Relaxed structures: C3H12GaN

Hydrostatic pressure was applied to C3H12GaN. The atoms and the lattice relaxed at each pressure.

C3H12GaN (R3m), relaxed in r2SCAN+D3(BJ) (our DFT code):
{"group": "R3m", "cell": {"a": 9.112, "c": 6.519}, "sites": [["C", "9b", 0.088, 0.1761, 0.1967], ["Ga", "3a", 0, 0, 0.8036], ["H", "9b", 0.0888, 0.1776, 0.3645], ["H", "9b", 0.194, 0.097, 0.757], ["H", "18c", 0.023, 0.2413, 0.1413], ["N", "3a", 0, 0, 0.121]]}

C3H12GaN (R3m), relaxed in LDA (VASP):
{"group": "R3m", "cell": {"a": 8.771, "c": 6.267}, "sites": [["C", "9b", 0.0906, 0.1813, 0.1982], ["Ga", "3a", 0, 0, 0.7964], ["H", "9b", 0.0915, 0.1829, 0.3753], ["H", "9b", 0.2021, 0.1011, 0.7482], ["H", "18c", 0.0225, 0.2506, 0.1407], ["N", "3a", 0, 0, 0.121]]}

C3H12GaN (R3m), relaxed in vdW-DF3-opt1 (Quantum ESPRESSO):
{"group": "R3m", "cell": {"a": 9.016, "c": 6.466}, "sites": [["C", "9b", 0.0892, 0.1785, 0.1973], ["Ga", "3a", 0, 0, 0.8003], ["H", "9b", 0.09, 0.18, 0.3682], ["H", "9b", 0.1972, 0.0986, 0.7546], ["H", "18c", 0.0227, 0.245, 0.1408], ["N", "3a", 0, 0, 0.1211]]}

C3H12GaN (R3m), relaxed in r2SCAN+D4 (our DFT code):
{"group": "R3m", "cell": {"a": 9.135, "c": 6.532}, "sites": [["C", "9b", 0.0878, 0.1757, 0.1966], ["Ga", "3a", 0, 0, 0.8041], ["H", "9b", 0.0886, 0.1773, 0.364], ["H", "9b", 0.1935, 0.0968, 0.7575], ["H", "18c", 0.023, 0.2407, 0.1412], ["N", "3a", 0, 0, 0.121]]}

C3H12GaN (R3m), at 2 GPa, relaxed in rVV10 (our DFT code):
{"group": "R3m", "cell": {"a": 8.705, "c": 6.308}, "sites": [["C", "9b", 0.0926, 0.1852, 0.1996], ["Ga", "3a", 0, 0, 0.7909], ["H", "9b", 0.0931, 0.1862, 0.3739], ["H", "9b", 0.2044, 0.1022, 0.7464], ["H", "18c", 0.024, 0.2539, 0.1425], ["N", "3a", 0, 0, 0.1209]]}

C3H12GaN (R3m), at 2 GPa, relaxed in r2SCAN+D3(BJ) (our DFT code):
{"group": "R3m", "cell": {"a": 8.699, "c": 6.241}, "sites": [["C", "9b", 0.0918, 0.1836, 0.1993], ["Ga", "3a", 0, 0, 0.7934], ["H", "9b", 0.092, 0.1841, 0.3743], ["H", "9b", 0.2019, 0.101, 0.7465], ["H", "18c", 0.0237, 0.252, 0.1421], ["N", "3a", 0, 0, 0.12]]}

C3H12GaN (R3m), at 2 GPa, relaxed in LDA (VASP):
{"group": "R3m", "cell": {"a": 8.482, "c": 6.073}, "sites": [["C", "9b", 0.0933, 0.1866, 0.1998], ["Ga", "3a", 0, 0, 0.7886], ["H", "9b", 0.0935, 0.1869, 0.3825], ["H", "9b", 0.2079, 0.104, 0.7414], ["H", "18c", 0.0228, 0.2585, 0.1412], ["N", "3a", 0, 0, 0.1198]]}

C3H12GaN (R3m), at 2 GPa, relaxed in r2SCAN+D4 (our DFT code):
{"group": "R3m", "cell": {"a": 8.71, "c": 6.25}, "sites": [["C", "9b", 0.0917, 0.1834, 0.1992], ["Ga", "3a", 0, 0, 0.7938], ["H", "9b", 0.092, 0.1839, 0.374], ["H", "9b", 0.2017, 0.1008, 0.7468], ["H", "18c", 0.0237, 0.2517, 0.1421], ["N", "3a", 0, 0, 0.12]]}

C3H12GaN (R3m), at 4 GPa, relaxed in rVV10 (our DFT code):
{"group": "R3m", "cell": {"a": 8.508, "c": 6.157}, "sites": [["C", "9b", 0.0943, 0.1887, 0.2005], ["Ga", "3a", 0, 0, 0.7856], ["H", "9b", 0.0944, 0.1888, 0.379], ["H", "9b", 0.2081, 0.1041, 0.7425], ["H", "18c", 0.0241, 0.259, 0.1426], ["N", "3a", 0, 0, 0.1199]]}

C3H12GaN (R3m), at 4 GPa, relaxed in LDA (VASP):
{"group": "R3m", "cell": {"a": 8.302, "c": 5.958}, "sites": [["C", "9b", 0.095, 0.1899, 0.2004], ["Ga", "3a", 0, 0, 0.7839], ["H", "9b", 0.0945, 0.1889, 0.3865], ["H", "9b", 0.2116, 0.1058, 0.7386], ["H", "18c", 0.0228, 0.2633, 0.1413], ["N", "3a", 0, 0, 0.1185]]}

C3H12GaN (R3m), at 4 GPa, relaxed in r2SCAN+D4 (our DFT code):
{"group": "R3m", "cell": {"a": 8.495, "c": 6.099}, "sites": [["C", "9b", 0.0936, 0.1873, 0.2003], ["Ga", "3a", 0, 0, 0.7883], ["H", "9b", 0.0935, 0.1869, 0.3792], ["H", "9b", 0.2058, 0.1029, 0.7422], ["H", "18c", 0.0239, 0.2573, 0.1423], ["N", "3a", 0, 0, 0.1191]]}

C3H12GaN (R3m), at 6 GPa, relaxed in rVV10 (our DFT code):
{"group": "R3m", "cell": {"a": 8.365, "c": 6.048}, "sites": [["C", "9b", 0.0956, 0.1912, 0.2011], ["Ga", "3a", 0, 0, 0.7818], ["H", "9b", 0.0953, 0.1905, 0.3825], ["H", "9b", 0.2108, 0.1054, 0.7403], ["H", "18c", 0.0241, 0.2626, 0.1424], ["N", "3a", 0, 0, 0.1189]]}

C3H12GaN (R3m), at 6 GPa, relaxed in LDA (VASP):
{"group": "R3m", "cell": {"a": 8.17, "c": 5.868}, "sites": [["C", "9b", 0.0962, 0.1923, 0.2008], ["Ga", "3a", 0, 0, 0.7801], ["H", "9b", 0.095, 0.1901, 0.3896], ["H", "9b", 0.2143, 0.1072, 0.737], ["H", "18c", 0.0227, 0.2667, 0.1412], ["N", "3a", 0, 0, 0.1174]]}

C3H12GaN (R3m), at 6 GPa, relaxed in r2SCAN+D4 (our DFT code):
{"group": "R3m", "cell": {"a": 8.343, "c": 5.99}, "sites": [["C", "9b", 0.095, 0.19, 0.2009], ["Ga", "3a", 0, 0, 0.7843], ["H", "9b", 0.0944, 0.1888, 0.3829], ["H", "9b", 0.2088, 0.1044, 0.7397], ["H", "18c", 0.0239, 0.2612, 0.1423], ["N", "3a", 0, 0, 0.1183]]}

C3H12GaN (R3m), at 8 GPa, relaxed in rVV10 (our DFT code):
{"group": "R3m", "cell": {"a": 8.251, "c": 5.962}, "sites": [["C", "9b", 0.0966, 0.1932, 0.2013], ["Ga", "3a", 0, 0, 0.7786], ["H", "9b", 0.0958, 0.1917, 0.3852], ["H", "9b", 0.213, 0.1065, 0.7392], ["H", "18c", 0.024, 0.2655, 0.1422], ["N", "3a", 0, 0, 0.118]]}

C3H12GaN (R3m), at 8 GPa, relaxed in LDA (VASP):
{"group": "R3m", "cell": {"a": 8.062, "c": 5.798}, "sites": [["C", "9b", 0.0971, 0.1943, 0.2009], ["Ga", "3a", 0, 0, 0.7771], ["H", "9b", 0.0954, 0.1908, 0.3918], ["H", "9b", 0.2166, 0.1083, 0.7364], ["H", "18c", 0.0225, 0.2695, 0.141], ["N", "3a", 0, 0, 0.1163]]}

C3H12GaN (R3m), at 8 GPa, relaxed in vdW-DF3-opt1 (Quantum ESPRESSO):
{"group": "R3m", "cell": {"a": 8.181, "c": 5.882}, "sites": [["C", "9b", 0.0968, 0.1936, 0.2012], ["Ga", "3a", 0, 0, 0.7781], ["H", "9b", 0.0953, 0.1906, 0.3885], ["H", "9b", 0.2136, 0.1068, 0.7382], ["H", "18c", 0.0231, 0.2667, 0.1414], ["N", "3a", 0, 0, 0.1167]]}

C3H12GaN (R3m), at 8 GPa, relaxed in r2SCAN+D4 (our DFT code):
{"group": "R3m", "cell": {"a": 8.225, "c": 5.904}, "sites": [["C", "9b", 0.096, 0.1921, 0.2013], ["Ga", "3a", 0, 0, 0.781], ["H", "9b", 0.0951, 0.1901, 0.3858], ["H", "9b", 0.2111, 0.1055, 0.7381], ["H", "18c", 0.0238, 0.2642, 0.1421], ["N", "3a", 0, 0, 0.1174]]}
